Relaxed structures: KAgZrF6

One point defect at a time was put into KAgZrF6: K interstitial; H interstitial. The perfect cell has 27 atoms. Its lattice was held, and the atoms relaxed.

KAgZrF6 (P312), relaxed in HSE06 (our DFT code):
{"group": "P312", "cell": {"a": 6.112, "c": 5.365}, "sites": [["Ag", "1d", "1/3", "2/3", 0.5], ["F", "6l", 0.3948, 0.0584, 0.7097], ["K", "1a", 0, 0, 0], ["Zr", "1f", "2/3", "1/3", 0.5]]}

KAgZrF6 (P312), relaxed in r2SCAN (our DFT code):
{"group": "P312", "cell": {"a": 6.059, "c": 5.213}, "sites": [["Ag", "1d", "1/3", "2/3", 0.5], ["F", "6l", 0.3923, 0.0544, 0.7163], ["K", "1a", 0, 0, 0], ["Zr", "1f", "2/3", "1/3", 0.5]]}

KAgZrF6 (P312), relaxed in LDA (SIESTA) (doubtful: it relaxed to a cell whose proportions differ from the given one's by over 8%):
{"group": "P312", "cell": {"a": 5.975, "c": 4.806}, "sites": [["Ag", "1d", "1/3", "2/3", 0.5], ["F", "6l", 0.3919, 0.0495, 0.7317], ["K", "1a", 0, 0, 0], ["Zr", "1f", "2/3", "1/3", 0.5]]}

A neutral K interstitial in KAgZrF6 (P312), 27-atom cell, spin-polarized, relaxed in HSE06 (our DFT code):
{"group": "R3", "cell": {"a": 10.586, "c": 16.095}, "sites": [["Ag", "3a", 0, 0, 0.1414], ["Ag", "3a", 0, 0, 0.4572], ["Ag", "3a", 0, 0, 0.9752], ["F", "9b", 0.0349, 0.5014, 0.763], ["F", "9b", 0.0767, 0.503, 0.4215], ["F", "9b", 0.0797, 0.5285, 0.0915], ["F", "9b", 0.1682, 0.4357, 0.8982], ["F", "9b", 0.1804, 0.4598, 0.2383], ["F", "9b", 0.1931, 0.4356, 0.5636], ["K", "3a", 0, 0, 0.6872], ["K", "9b", 0.0154, 0.6714, 0.9815], ["Zr", "9b", 0.0037, 0.3457, 0.1625]]}

A neutral K interstitial in KAgZrF6 (P312), 27-atom cell, spin-polarized, relaxed in PBEsol (our DFT code):
{"group": "R3", "cell": {"a": 10.384, "c": 16.141}, "sites": [["Ag", "3a", 0, 0, 0.1369], ["Ag", "3a", 0, 0, 0.4631], ["Ag", "3a", 0, 0, 0.9749], ["F", "9b", 0.0375, 0.5109, 0.7648], ["F", "9b", 0.0721, 0.5035, 0.4204], ["F", "9b", 0.081, 0.5285, 0.0909], ["F", "9b", 0.1735, 0.443, 0.8984], ["F", "9b", 0.1823, 0.4611, 0.2398], ["F", "9b", 0.1933, 0.4391, 0.5627], ["K", "3a", 0, 0, 0.6892], ["K", "9b", 0.0164, 0.6713, 0.9799], ["Zr", "9b", 0.0047, 0.3285, 0.4955]]}

A neutral K interstitial in KAgZrF6 (P312), 27-atom cell, spin-polarized, relaxed in r2SCAN (our DFT code):
{"group": "R3", "cell": {"a": 10.494, "c": 15.639}, "sites": [["Ag", "3a", 0, 0, 0.1474], ["Ag", "3a", 0, 0, 0.4592], ["Ag", "3a", 0, 0, 0.9792], ["F", "9b", 0.0308, 0.5175, 0.7713], ["F", "9b", 0.0545, 0.4951, 0.4158], ["F", "9b", 0.0801, 0.5238, 0.0848], ["F", "9b", 0.1658, 0.4403, 0.9047], ["F", "9b", 0.1757, 0.4736, 0.2435], ["F", "9b", 0.1999, 0.4512, 0.5538], ["K", "3a", 0, 0, 0.7061], ["K", "9b", 0.0084, 0.667, 0.9745], ["Zr", "9b", 0.0032, 0.3257, 0.4948]]}

A neutral H interstitial in KAgZrF6 (P312), 27-atom cell, spin-polarized, relaxed in HSE06 (our DFT code):
28
Lattice="-3.0558 -5.2929 5.3651 6.1117 0 5.3651 -3.0558 5.2929 5.3651" pbc="T T T"
F -1.34 1.943 3.531
F 2.362 0.417 3.69
F -1.159 -2.172 3.769
K 0.136 0.092 5.104
H -2.662 -1.027 6.202
F 3.99 0.412 6.64
F 0.66 -1.996 6.652
F -1.694 -3.63 6.758
F -1.864 0.846 6.79
F 1.344 1.743 6.787
F -2.38 3.578 7.033
Ag -3.1 -1.742 7.717
Zr 0.009 -3.426 7.827
Zr 3.069 1.706 7.792
Zr -3.123 1.927 7.903
Ag -0.011 3.563 7.975
F -0.974 -2.036 8.934
F -3.747 0.248 8.886
F 2.236 3.174 8.929
F 1.678 -3.289 9.002
F 2.342 0.281 9.026
F -1.554 2.068 9.195
Ag 2.876 -1.769 10.16
K -0.174 0.216 10.506
F 0.748 -2.085 11.98
F 1.508 1.659 11.995
F -2.181 0.367 12.177
K -0.014 -0.13 15.836

A neutral H interstitial in KAgZrF6 (P312), 27-atom cell, spin-polarized, relaxed in PBEsol (our DFT code):
28
Lattice="-2.9975 -5.1919 5.3802 5.9951 0 5.3802 -2.9975 5.1919 5.3802" pbc="T T T"
F -1.292 1.941 3.527
F 2.367 0.372 3.742
F -1.184 -2.153 3.81
K 0.132 0.061 5.07
H -2.556 -0.914 6.249
F 0.653 -1.951 6.666
F 3.935 0.374 6.66
F -1.683 -3.609 6.813
F -1.783 0.893 6.768
F 1.272 1.686 6.798
F -2.369 3.592 7.104
Ag -3.041 -1.738 7.68
Zr 2.999 1.662 7.801
Zr 0.029 -3.366 7.872
Zr -3.076 1.895 7.92
Ag -0.032 3.472 7.959
F -3.66 0.191 8.889
F 2.171 3.136 8.938
F 1.698 -3.188 9.045
F -0.975 -1.993 8.978
F 2.289 0.25 9.058
F -1.519 2.036 9.232
Ag 2.807 -1.722 10.286
K -0.178 0.194 10.509
F 0.692 -2.031 11.962
F 1.452 1.623 12.018
F -2.11 0.324 12.23
K 0 -0.118 15.854

A neutral H interstitial in KAgZrF6 (P312), 27-atom cell, spin-polarized, relaxed in r2SCAN (our DFT code):
28
Lattice="-3.0293 -5.2469 5.2131 6.0586 0 5.2131 -3.0293 5.2469 5.2131" pbc="T T T"
F -1.352 1.981 3.47
F 2.395 0.304 3.617
F -1.279 -2.168 3.677
K 0.09 0.029 4.861
H -2.615 -0.944 6.071
F 4.038 0.395 6.411
F 0.565 -1.913 6.524
F 1.332 1.712 6.481
F -1.746 -3.632 6.588
F -1.646 0.932 6.756
F -2.416 3.624 6.843
Zr 3.048 1.685 7.512
Zr -0.007 -3.444 7.619
Ag -3.027 -1.696 7.579
Ag -0.037 3.466 7.6
Zr -3.081 1.94 7.726
F 2.176 3.168 8.609
F 1.705 -3.29 8.742
F 2.31 0.258 8.74
F -0.994 -2.119 8.819
F -3.626 0.25 8.758
F -1.603 2.249 9.096
Ag 2.76 -1.766 9.981
K -0.177 0.225 10.076
F 0.764 -2.06 11.52
F 1.583 1.495 11.61
F -2.174 0.345 11.748
K 0.02 -0.095 15.282
